Relaxed structures: HgMg2Zn2SeTe4

In HgMg2Zn2SeTe4, every Hg atom was replaced by Be, Cd or Pb. Each began in the structure of HgMg2Zn2SeTe4, and the atoms and the lattice relaxed within its symmetry.

BeMg2Zn2SeTe4 (Cm), relaxed in PBEsol (VASP):
{"group": "Cm", "cell": {"a": 35.149, "b": 4.253, "c": 7.387, "beta": 93.48}, "sites": [["Be", "2a", 0.4472, 0, 0.1477], ["Be", "2a", 0.4474, 0.5, 0.651], ["Mg", "2a", 0.0472, 0, 0.3465], ["Mg", "2a", 0.1517, 0, 0.0428], ["Mg", "2a", 0.2592, 0, 0.7552], ["Mg", "2a", 0.3489, 0, 0.4479], ["Se", "2a", 0.3261, 0.5, 0.2676], ["Se", "2a", 0.3317, 0, 0.789], ["Te", "2a", 0.0164, 0.5, 0.16], ["Te", "2a", 0.0166, 0, 0.6775], ["Te", "2a", 0.1191, 0.5, 0.8614], ["Te", "2a", 0.1255, 0, 0.3825], ["Te", "2a", 0.2265, 0.5, 0.5728], ["Te", "2a", 0.23, 0, 0.0873], ["Te", "2a", 0.426, 0.5, 0.9777], ["Te", "2a", 0.4285, 0, 0.4759], ["Zn", "2a", 0.044, 0.5, 0.8419], ["Zn", "2a", 0.1513, 0.5, 0.5523], ["Zn", "2a", 0.2559, 0.5, 0.2567], ["Zn", "2a", 0.3509, 0.5, 0.9564]]}

CdMg2Zn2SeTe4 (Cm), relaxed in PBEsol (VASP):
{"group": "Cm", "cell": {"a": 35.909, "b": 4.383, "c": 7.639, "beta": 93.65}, "sites": [["Cd", "2a", 0.4484, 0.5, 0.6537], ["Cd", "2a", 0.4486, 0, 0.1462], ["Mg", "2a", 0.0519, 0, 0.3509], ["Mg", "2a", 0.1525, 0, 0.0499], ["Mg", "2a", 0.2552, 0, 0.7558], ["Mg", "2a", 0.3418, 0, 0.4456], ["Se", "2a", 0.3224, 0.5, 0.2646], ["Se", "2a", 0.3266, 0, 0.7865], ["Te", "2a", 0.0263, 0, 0.6851], ["Te", "2a", 0.0264, 0.5, 0.1596], ["Te", "2a", 0.1255, 0.5, 0.8614], ["Te", "2a", 0.1292, 0, 0.3877], ["Te", "2a", 0.2273, 0.5, 0.5681], ["Te", "2a", 0.2296, 0, 0.0889], ["Te", "2a", 0.4165, 0.5, 0.9742], ["Te", "2a", 0.4194, 0, 0.4719], ["Zn", "2a", 0.0519, 0.5, 0.8442], ["Zn", "2a", 0.1536, 0.5, 0.5504], ["Zn", "2a", 0.2537, 0.5, 0.2529], ["Zn", "2a", 0.3432, 0.5, 0.9523]]}

PbMg2Zn2SeTe4 (Cm), relaxed in PBEsol (VASP):
{"group": "Cm", "cell": {"a": 37.225, "b": 4.36, "c": 7.588, "beta": 101.41}, "sites": [["Mg", "2a", 0.1613, 0.5, 0.4881], ["Mg", "2a", 0.2456, 0.5, 0.2334], ["Mg", "2a", 0.3476, 0.5, 0.0088], ["Mg", "2a", 0.4457, 0.5, 0.7693], ["Pb", "2a", 0.0401, 0, 0.1972], ["Pb", "2a", 0.0406, 0.5, 0.7028], ["Se", "2a", 0.1754, 0.5, 0.1557], ["Se", "2a", 0.1804, 0, 0.6809], ["Te", "2a", 0.0851, 0.5, 0.4129], ["Te", "2a", 0.0873, 0, 0.9108], ["Te", "2a", 0.2717, 0.5, 0.9187], ["Te", "2a", 0.2738, 0, 0.4386], ["Te", "2a", 0.3701, 0.5, 0.6841], ["Te", "2a", 0.375, 0, 0.2138], ["Te", "2a", 0.4741, 0, 0.9784], ["Te", "2a", 0.4752, 0.5, 0.4583], ["Zn", "2a", 0.1597, 0, 0.9786], ["Zn", "2a", 0.2479, 0, 0.7377], ["Zn", "2a", 0.3463, 0, 0.5038], ["Zn", "2a", 0.4474, 0, 0.2781]]}

PbMg2Zn2SeTe4 (Cm), held on the lattice of HgMg2Zn2SeTe4, relaxed in r2SCAN (VASP):
{"group": "Cm", "cell": {"a": 36.117, "b": 4.416, "c": 7.684, "beta": 93.76}, "sites": [["Mg", "2a", 0.1608, 0.5, 0.4999], ["Mg", "2a", 0.2467, 0.5, 0.2387], ["Mg", "2a", 0.3466, 0.5, 0.0137], ["Mg", "2a", 0.4447, 0.5, 0.7925], ["Pb", "2a", 0.0403, 0, 0.1967], ["Pb", "2a", 0.0423, 0.5, 0.7013], ["Se", "2a", 0.1764, 0.5, 0.1618], ["Se", "2a", 0.1805, 0, 0.6806], ["Te", "2a", 0.086, 0.5, 0.3821], ["Te", "2a", 0.0884, 0, 0.8856], ["Te", "2a", 0.2713, 0.5, 0.9098], ["Te", "2a", 0.2742, 0, 0.4291], ["Te", "2a", 0.3699, 0.5, 0.6796], ["Te", "2a", 0.3742, 0, 0.2024], ["Te", "2a", 0.4718, 0.5, 0.4632], ["Te", "2a", 0.4737, 0, 0.9803], ["Zn", "2a", 0.1604, 0, 0.991], ["Zn", "2a", 0.2483, 0, 0.7397], ["Zn", "2a", 0.347, 0, 0.5093], ["Zn", "2a", 0.4465, 0, 0.2927]]}

PbMg2Zn2SeTe4 (Cm), held on the lattice of HgMg2Zn2SeTe4, relaxed in PBEsol (VASP):
{"group": "Cm", "cell": {"a": 35.858, "b": 4.391, "c": 7.655, "beta": 93.68}, "sites": [["Mg", "2a", 0.0548, 0, 0.202], ["Mg", "2a", 0.1529, 0, 0.9824], ["Mg", "2a", 0.2541, 0, 0.7628], ["Mg", "2a", 0.3401, 0, 0.4978], ["Pb", "2a", 0.4592, 0, 0.3086], ["Pb", "2a", 0.4603, 0.5, 0.8127], ["Se", "2a", 0.3198, 0.5, 0.3164], ["Se", "2a", 0.325, 0, 0.8396], ["Te", "2a", 0.0247, 0.5, 0.0134], ["Te", "2a", 0.0262, 0, 0.5307], ["Te", "2a", 0.1242, 0.5, 0.7929], ["Te", "2a", 0.1299, 0, 0.3195], ["Te", "2a", 0.2256, 0.5, 0.5714], ["Te", "2a", 0.2287, 0, 0.092], ["Te", "2a", 0.4126, 0.5, 0.1244], ["Te", "2a", 0.4149, 0, 0.6257], ["Zn", "2a", 0.0518, 0.5, 0.7003], ["Zn", "2a", 0.1528, 0.5, 0.4888], ["Zn", "2a", 0.2517, 0.5, 0.2612], ["Zn", "2a", 0.3409, 0.5, 0.0075]]}
